Relaxed structures: SrSiO3

In SrSiO3, one Sr atom in 6 (site 3 of 3) was replaced by Ba or Lu. All runs used one cell of 30 atoms, in which the atoms and the lattice relaxed.

Ba substituting for Sr (site 3 of 3) in SrSiO3 (P-1), 1 in 6, relaxed in r2SCAN:
30
Lattice="6.9382 -0.0448 0.0476 1.6894 6.7323 -0.0017 1.1417 3.1956 9.1742" pbc="T T T"
Si 5.444 1.56 0.242
O 1.969 4.242 0.477
O 4.123 5.91 0.76
O 6.091 0.433 1.324
O 4.518 2.495 1.311
O 1.328 1.588 2.382
O 6.251 4.282 2.379
Si 5.14 3.172 2.704
Si 8.568 7.536 2.758
Sr 1.658 3.927 3.041
Ba 4.841 6.538 3.2
O 5.818 1.866 3.495
O 1.836 6.295 3.63
O 4.037 3.775 3.696
O 7.907 3.586 5.569
O 5.81 6.085 5.648
O 3.903 7.95 5.752
Sr 5.221 3.579 6.001
Sr 8.206 5.986 6.133
Si 1.179 2.342 6.445
Si 4.639 6.683 6.564
O 3.565 5.519 6.821
O 8.378 8.348 6.797
O 3.628 9.436 7.889
O 5.207 7.364 7.959
O 5.582 3.965 8.458
O 7.732 5.624 8.716
Si 4.264 8.316 8.978
Sr 3.186 4.868 9.161
Sr 7.65 8.17 9.186

Ba substituting for Sr (site 3 of 3) in SrSiO3 (P-1), 1 in 6, relaxed in PBEsol:
30
Lattice="6.9177 -0.0297 0.0507 1.6989 6.7124 0.0025 1.1494 3.1915 9.1457" pbc="T T T"
Si 5.438 1.571 0.232
O 1.966 4.225 0.497
O 4.137 5.908 0.769
O 6.081 0.431 1.314
O 4.5 2.506 1.301
O 1.342 1.592 2.37
O 6.249 4.294 2.376
Si 5.131 3.179 2.699
Si 8.566 7.525 2.755
Sr 1.655 3.911 3.038
Ba 4.78 6.482 3.212
O 5.801 1.868 3.504
O 1.881 6.264 3.628
O 4.026 3.798 3.694
O 7.872 3.609 5.548
O 5.818 6.059 5.624
O 3.916 7.937 5.723
Sr 5.234 3.592 5.98
Sr 8.199 5.99 6.12
Si 1.176 2.343 6.426
Si 4.646 6.666 6.547
O 3.562 5.5 6.802
O 8.358 8.336 6.785
O 5.226 7.346 7.945
O 3.636 9.43 7.876
O 5.578 3.967 8.417
O 7.743 5.637 8.681
Si 4.274 8.3 8.965
Sr 3.199 4.863 9.135
Sr 7.653 8.17 9.168

Ba substituting for Sr (site 3 of 3) in SrSiO3 (P-1), 1 in 6, relaxed in r2SCAN+rVV10:
30
Lattice="6.8981 -0.0541 0.0569 1.6704 6.6986 -0.0092 1.1432 3.1658 9.1295" pbc="T T T"
Si 5.403 1.537 0.247
O 1.943 4.216 0.459
O 4.089 5.881 0.771
O 6.044 0.412 1.335
O 4.466 2.47 1.311
O 1.319 1.588 2.376
O 6.206 4.259 2.366
Si 5.093 3.157 2.698
Si 8.505 7.491 2.759
Sr 1.644 3.92 3.012
Ba 4.843 6.534 3.183
O 5.763 1.851 3.498
O 1.816 6.267 3.627
O 3.996 3.763 3.691
O 7.867 3.543 5.53
O 5.792 6.022 5.611
O 3.902 7.896 5.709
Sr 5.18 3.52 5.964
Sr 8.167 5.921 6.118
Si 1.187 2.316 6.403
Si 4.629 6.627 6.527
O 3.553 5.469 6.791
O 8.331 8.276 6.761
O 3.615 9.386 7.839
O 5.2 7.315 7.918
O 5.551 3.914 8.412
O 7.694 5.572 8.684
Si 4.243 8.263 8.93
Sr 3.174 4.826 9.122
Sr 7.6 8.107 9.137

Lu substituting for Sr (site 3 of 3) in SrSiO3 (P-1), 1 in 6, spin-polarized, relaxed in r2SCAN:
30
Lattice="6.9476 0.0673 -0.2036 1.7989 6.7205 0.0254 0.8658 3.3185 9.0117" pbc="T T T"
Si 5.572 1.721 0.005
Sr 6.66 5.12 -0.048
O 2.076 4.154 0.546
O 4.243 5.783 0.765
O 6.377 0.612 0.976
O 4.792 2.714 1.093
O 1.655 1.316 2.389
O 6.282 4.547 2.354
Si 5.326 3.246 2.543
Si 8.889 7.548 2.471
Lu 4.627 6.147 2.945
O 6.27 2.056 3.209
Sr 1.662 3.707 3.203
O 4.143 3.816 3.485
O 2.156 6.142 3.532
O 5.286 6.293 5.166
O 7.512 3.965 5.349
Sr 7.816 6.366 5.636
O 3.527 8.236 5.577
Sr 4.855 3.828 5.853
Si 4.234 6.894 6.242
Si 0.767 2.565 6.403
O 8.101 8.645 6.546
O 3.188 5.728 6.587
O 4.916 7.474 7.65
O 3.395 9.54 7.847
O 5.326 4.216 8.21
O 7.515 5.9 8.201
Si 4.065 8.341 8.819
Sr 2.951 4.976 8.948

Lu substituting for Sr (site 3 of 3) in SrSiO3 (P-1), 1 in 6, spin-polarized, relaxed in PBEsol:
30
Lattice="6.9138 0.0638 -0.182 1.7875 6.6986 0.0395 0.8876 3.3193 9.0024" pbc="T T T"
Si 5.539 1.708 0.019
Sr 6.614 5.091 -0.029
O 2.042 4.125 0.561
O 4.223 5.766 0.799
O 6.344 0.59 0.994
O 4.746 2.707 1.108
O 1.674 1.317 2.388
O 6.256 4.555 2.373
Si 8.852 7.518 2.505
Si 5.295 3.243 2.561
Lu 4.591 6.115 2.968
O 6.245 2.053 3.242
Sr 1.647 3.695 3.204
O 4.109 3.833 3.506
O 2.178 6.107 3.548
O 5.304 6.279 5.158
O 7.479 3.971 5.357
O 3.54 8.227 5.57
Sr 7.813 6.345 5.678
Sr 4.86 3.827 5.86
Si 4.249 6.883 6.246
Si 0.784 2.57 6.397
O 3.2 5.707 6.594
O 8.068 8.616 6.576
O 4.938 7.462 7.661
O 3.404 9.537 7.86
O 5.31 4.198 8.212
O 7.512 5.894 8.207
Si 4.065 8.32 8.832
Sr 2.955 4.966 8.943

Lu substituting for Sr (site 3 of 3) in SrSiO3 (P-1), 1 in 6, spin-polarized, relaxed in r2SCAN+rVV10:
30
Lattice="6.9116 0.0581 -0.2109 1.781 6.6858 0.0242 0.8466 3.3026 8.9797" pbc="T T T"
Sr 6.608 5.076 -0.061
Si 5.542 1.701 -0.009
O 2.051 4.13 0.554
O 4.218 5.76 0.767
O 6.346 0.593 0.964
O 4.763 2.698 1.077
O 6.248 4.531 2.343
O 1.658 1.317 2.379
Si 5.294 3.228 2.529
Si 8.84 7.5 2.456
Lu 4.604 6.12 2.941
O 6.243 2.043 3.198
Sr 1.645 3.687 3.192
O 4.11 3.802 3.465
O 2.157 6.106 3.525
O 5.248 6.25 5.148
O 7.448 3.941 5.313
O 3.489 8.192 5.548
Sr 7.756 6.33 5.592
Sr 4.801 3.794 5.823
Si 4.194 6.852 6.219
Si 0.746 2.555 6.377
O 8.029 8.588 6.514
O 3.147 5.686 6.56
O 4.873 7.429 7.628
O 3.354 9.498 7.819
O 5.275 4.18 8.17
O 7.463 5.863 8.152
Si 4.02 8.3 8.794
Sr 2.92 4.947 8.914
